Relaxed structures: Ag2ClBr

In Ag2ClBr, every Ag atom was replaced by Li, Na, Cu or Au. Each began in the structure of Ag2ClBr, and the atoms and the lattice relaxed within its symmetry.

Ag2ClBr (R-3m), relaxed in LDA:
{"group": "R-3m", "cell": {"a": 3.884, "c": 18.793}, "sites": [["Ag", "6c", 0, 0, 0.2462], ["Br", "3a", 0, 0, 0], ["Cl", "3b", 0, 0, 0.5]]}

Li2ClBr (R-3m), relaxed in LDA:
{"group": "R-3m", "cell": {"a": 3.64, "c": 17.793}, "sites": [["Br", "3a", 0, 0, 0], ["Cl", "3b", 0, 0, 0.5], ["Li", "6c", 0, 0, 0.2453]]}

Na2ClBr (R-3m), relaxed in LDA:
{"group": "R-3m", "cell": {"a": 3.979, "c": 19.499}, "sites": [["Br", "3a", 0, 0, 0], ["Cl", "3b", 0, 0, 0.5], ["Na", "6c", 0, 0, 0.2455]]}

Cu2ClBr (R-3m), unstable to distortion according to a learned potential, relaxed in LDA:
{"group": "R-3m", "cell": {"a": 3.595, "c": 17.371}, "sites": [["Br", "3a", 0, 0, 0], ["Cl", "3b", 0, 0, 0.5], ["Cu", "6c", 0, 0, 0.245]]}

Au2ClBr (R-3m), unstable to distortion according to a learned potential, relaxed in LDA:
{"group": "R-3m", "cell": {"a": 4.0, "c": 17.57}, "sites": [["Au", "6c", 0, 0, 0.2463], ["Br", "3a", 0, 0, 0], ["Cl", "3b", 0, 0, 0.5]]}

Na2ClBr (R-3m), held on the lattice of Ag2ClBr, relaxed in LDA:
{"group": "R-3m", "cell": {"a": 3.884, "c": 18.795}, "sites": [["Br", "3a", 0, 0, 0], ["Cl", "3b", 0, 0, 0.5], ["Na", "6c", 0, 0, 0.2452]]}
